Relaxed structures: WMo3SSe7

One point defect at a time was put into WMo3SSe7: Se vacancy (site 2 of 7); Mo-on-Se antisite (site 3 of 7); Se interstitial. The perfect cell has 36 atoms. Its lattice was held, and the atoms relaxed.

WMo3SSe7 (P3m1), relaxed in r2SCAN+rVV10:
{"group": "P3m1", "cell": {"a": 3.287, "c": 26.052}, "sites": [["Mo", "1b", "1/3", "2/3", 0.128], ["Mo", "1b", "1/3", "2/3", 0.6233], ["Mo", "1c", "2/3", "1/3", 0.3708], ["S", "1b", "1/3", "2/3", 0.3129], ["Se", "1b", "1/3", "2/3", 0.4351], ["Se", "1b", "1/3", "2/3", 0.8115], ["Se", "1b", "1/3", "2/3", 0.9398], ["Se", "1c", "2/3", "1/3", 0.0642], ["Se", "1c", "2/3", "1/3", 0.1919], ["Se", "1c", "2/3", "1/3", 0.5595], ["Se", "1c", "2/3", "1/3", 0.6872], ["W", "1c", "2/3", "1/3", 0.8756]]}

A neutral Se vacancy (site 2 of 7) in WMo3SSe7 (P3m1), 36-atom cell, relaxed in r2SCAN+rVV10:
{"group": "P31m", "cell": {"a": 5.693, "c": 26.052}, "sites": [["Mo", "1a", 0, 0, 0.3761], ["Mo", "1a", 0, 0, 0.872], ["Mo", "2b", "1/3", "2/3", 0.3759], ["Mo", "2b", "1/3", "2/3", 0.872], ["Mo", "3c", 0, 0.6667, 0.6288], ["S", "1a", 0, 0, 0.6867], ["S", "2b", "1/3", "2/3", 0.6867], ["Se", "1a", 0, 0, 0.0594], ["Se", "1a", 0, 0, 0.5645], ["Se", "2b", "1/3", "2/3", 0.0628], ["Se", "2b", "1/3", "2/3", 0.189], ["Se", "2b", "1/3", "2/3", 0.5645], ["Se", "3c", 0, 0.6664, 0.4398], ["Se", "3c", 0, 0.6665, 0.9358], ["Se", "3c", 0, 0.6667, 0.8081], ["Se", "3c", 0, 0.6673, 0.312], ["W", "3c", 0, 0.6827, 0.1255]]}

A neutral Se vacancy (site 2 of 7) in WMo3SSe7 (P3m1), 36-atom cell, relaxed in rVV10:
{"group": "P31m", "cell": {"a": 5.78, "c": 26.105}, "sites": [["Mo", "1a", 0, 0, 0.376], ["Mo", "1a", 0, 0, 0.8719], ["Mo", "2b", "1/3", "2/3", 0.3758], ["Mo", "2b", "1/3", "2/3", 0.8719], ["Mo", "3c", 0, 0.6667, 0.6291], ["S", "1a", 0, 0, 0.6875], ["S", "2b", "1/3", "2/3", 0.6875], ["Se", "1a", 0, 0, 0.058], ["Se", "1a", 0, 0, 0.5637], ["Se", "2b", "1/3", "2/3", 0.0621], ["Se", "2b", "1/3", "2/3", 0.1903], ["Se", "2b", "1/3", "2/3", 0.5637], ["Se", "3c", 0, 0.6664, 0.4407], ["Se", "3c", 0, 0.6665, 0.9368], ["Se", "3c", 0, 0.6667, 0.807], ["Se", "3c", 0, 0.6673, 0.3109], ["W", "3c", 0, 0.6843, 0.1257]]}

A neutral Mo-on-Se antisite (site 3 of 7) in WMo3SSe7 (P3m1), 36-atom cell, spin-polarized, relaxed in r2SCAN+rVV10:
{"group": "P31m", "cell": {"a": 5.693, "c": 26.052}, "sites": [["Mo", "1a", 0, 0, 0.3023], ["Mo", "1a", 0, 0, 0.6285], ["Mo", "2b", "1/3", "2/3", 0.6285], ["Mo", "3c", 0, 0.3213, 0.3748], ["Mo", "3c", 0, 0.3333, 0.873], ["S", "3c", 0, 0.3333, 0.6864], ["Se", "1a", 0, 0, 0.4401], ["Se", "1a", 0, 0, 0.809], ["Se", "1a", 0, 0, 0.9368], ["Se", "2b", "1/3", "2/3", 0.31], ["Se", "2b", "1/3", "2/3", 0.4378], ["Se", "2b", "1/3", "2/3", 0.809], ["Se", "2b", "1/3", "2/3", 0.9368], ["Se", "3c", 0, 0.3305, 0.1914], ["Se", "3c", 0, 0.3335, 0.5641], ["Se", "3c", 0, 0.3345, 0.0629], ["W", "1a", 0, 0, 0.1266], ["W", "2b", "1/3", "2/3", 0.1274]]}

A neutral Mo-on-Se antisite (site 3 of 7) in WMo3SSe7 (P3m1), 36-atom cell, spin-polarized, relaxed in rVV10:
{"group": "P31m", "cell": {"a": 5.78, "c": 26.105}, "sites": [["Mo", "1a", 0, 0, 0.304], ["Mo", "1a", 0, 0, 0.6291], ["Mo", "2b", "1/3", "2/3", 0.6292], ["Mo", "3c", 0, 0.321, 0.3755], ["Mo", "3c", 0, 0.3333, 0.8725], ["S", "3c", 0, 0.3332, 0.6876], ["Se", "1a", 0, 0, 0.4422], ["Se", "1a", 0, 0, 0.8075], ["Se", "1a", 0, 0, 0.9374], ["Se", "2b", "1/3", "2/3", 0.3097], ["Se", "2b", "1/3", "2/3", 0.4398], ["Se", "2b", "1/3", "2/3", 0.8075], ["Se", "2b", "1/3", "2/3", 0.9374], ["Se", "3c", 0, 0.3306, 0.1915], ["Se", "3c", 0, 0.3336, 0.5637], ["Se", "3c", 0, 0.3344, 0.0607], ["W", "1a", 0, 0, 0.1255], ["W", "2b", "1/3", "2/3", 0.1263]]}

A neutral Se interstitial in WMo3SSe7 (P3m1), 36-atom cell, relaxed in r2SCAN+rVV10:
37
Lattice="4.9303 2.8465 0 4.9303 -2.8465 0 0 0 -26.0524" pbc="T T T"
Se 6.565 -1.257 -23.974
Se 4.95 1.59 -23.974
Se 3.292 -1.26 -23.839
W 8.223 -0.372 -22.281
W 1.603 -0.277 -22.269
W 4.982 -0.277 -22.269
Se 3.292 -1.266 -20.652
Se 6.581 -1.256 -20.594
Se 4.933 1.59 -20.594
Se 1.651 -0.409 -17.705
Se 4.934 -0.409 -17.705
Se 8.223 -0.407 -17.703
Mo 6.579 -1.36 -16.052
Mo 4.936 1.487 -16.052
Mo 3.292 -1.359 -16.05
Se 1.648 -0.413 -14.4
Se 4.936 -0.413 -14.4
Se 8.223 -0.414 -14.4
Se 3.292 -1.444 -11.496
Se 6.58 -1.444 -11.495
Se 4.935 1.402 -11.495
Mo 1.649 -0.498 -9.83
Mo 4.936 -0.498 -9.83
Mo 8.223 -0.497 -9.829
S 6.58 -1.451 -8.337
S 3.292 -1.446 -8.336
S 4.934 1.395 -8.337
Se 4.93 -2.479 -5.601
Se 6.585 0.367 -5.601
Se 3.292 0.379 -5.52
Mo 1.583 -0.622 -3.933
Mo 5.001 -0.622 -3.933
Mo 8.223 -0.496 -3.912
Se 3.292 0.361 -2.399
Se 4.951 -2.475 -2.22
Se 6.564 0.372 -2.22
Se 3.292 -0.36 -0.148

A neutral Se interstitial in WMo3SSe7 (P3m1), 36-atom cell, relaxed in rVV10:
37
Lattice="5.0052 2.8898 0 5.0052 -2.8898 0 0 0 -26.105" pbc="T T T"
Se 6.662 -1.349 -24.07
Se 5.028 1.541 -24.07
Se 3.342 -1.357 -23.9
W 8.347 -0.47 -22.338
W 1.614 -0.345 -22.323
W 5.071 -0.345 -22.323
Se 3.342 -1.359 -20.691
Se 6.681 -1.346 -20.613
Se 5.008 1.544 -20.613
Se 1.677 -0.439 -17.76
Se 5.008 -0.439 -17.76
Se 8.347 -0.435 -17.758
Mo 3.342 -1.402 -16.077
Mo 6.679 -1.403 -16.08
Mo 5.011 1.487 -16.08
Se 1.673 -0.44 -14.401
Se 5.011 -0.44 -14.401
Se 8.347 -0.441 -14.402
Se 3.342 -1.442 -11.526
Se 6.68 -1.443 -11.526
Se 5.01 1.447 -11.526
Mo 1.673 -0.481 -9.832
Mo 5.011 -0.481 -9.832
Mo 8.347 -0.479 -9.831
S 3.342 -1.44 -8.325
S 6.681 -1.447 -8.325
S 5.008 1.442 -8.325
Se 5.005 -2.448 -5.649
Se 6.685 0.442 -5.649
Se 3.342 0.456 -5.55
Mo 1.593 -0.569 -3.949
Mo 5.091 -0.569 -3.949
Mo 8.347 -0.413 -3.927
Se 3.342 0.443 -2.414
Se 5.028 -2.441 -2.197
Se 6.662 0.449 -2.197
Se 3.342 -0.377 -0.144
